Crystal record: MgWSe4 (C2/c)

This crystal was built from MgWO4 (C2/c) by replacing O by Se.

The geometry is from r2SCAN+rVV10 (our DFT code, 500 eV cutoff) under symmetry constraints. Single-point runs followed with G0W0@HSE06 (VASP) and TASK (VASP). Values from rVV10 (our DFT code) follow a separate relaxation.

Computing times, on virtual CPUs of a shared AMD EPYC server
Method | k-points | One run
r2SCAN+rVV10 (our DFT code) | 4×4×5 | 54 s on 2 CPUs
r2SCAN+rVV10 (VASP) | 4×4×5 | not given
rVV10 (our DFT code) | 4×4×5 | 63 s on 1 CPU
r2SCAN (VASP) | 4×4×5 | not given
TASK (VASP) | 4×4×5 | not given
HSE06 (our DFT code) | 3×3×3 | 66 s on 2 CPUs
HSE12 (our DFT code) | 3×3×3 | 73 s on 2 CPUs
G0W0@HSE06 (VASP) | 2×2×3 | not given
evGW0@r2SCAN (VASP) | 2×2×3 | not given
One run is the wall time to compute the 12-atom cell from scratch, at fixed geometry with those k-points, plus any analysis of its bands, orbitals and charges, which differs between methods.

The G0W0@HSE06 gap is rough, as its basis and k-mesh aren't fully converged. Spin-orbit coupling is left out of the properties listed below, though the crystal holds W. TASK is a meta-GGA for band gaps, whose exchange depends strongly on the kinetic energy density, with LDA correlation.

The crystal is monoclinic, C2/c (No. 15), with a = 7.422 Å, b = 15.721 Å, c = 6.227 Å, β = 124.8°. Its sites are Se 8f (0.248, 0.3154, 0.269), 8f (0.277, 0.0470, 0.273); Mg 4e (0, 0.0680, 3/4); W 4e (0, 0.4092, 1/4). Mg has 6 Se at 2.67 to 2.70 Å; W has 6 Se at 2.31 to 2.78 Å.

At 0 K, r2SCAN+rVV10 finds it unstable, with imaginary vibration at the zone centre (down to 37i cm⁻¹).

Property | Method and value
Band gap (eV) | r2SCAN+rVV10 gives 0.28, G0W0@HSE06 gives 0.88, rVV10 gives 0.10, TASK gives 0.60
Formation energy (eV/atom) | r2SCAN+rVV10 gives −0.547, rVV10 gives −0.432
Volume per atom (Å³) | r2SCAN+rVV10 gives 24.86, rVV10 gives 25.53
Highest TO phonon at Γ (cm⁻¹) | r2SCAN+rVV10 gives 304, rVV10 gives 285

The self-consistent evGW0@r2SCAN in the program VASP gives a band gap of 0.85 eV.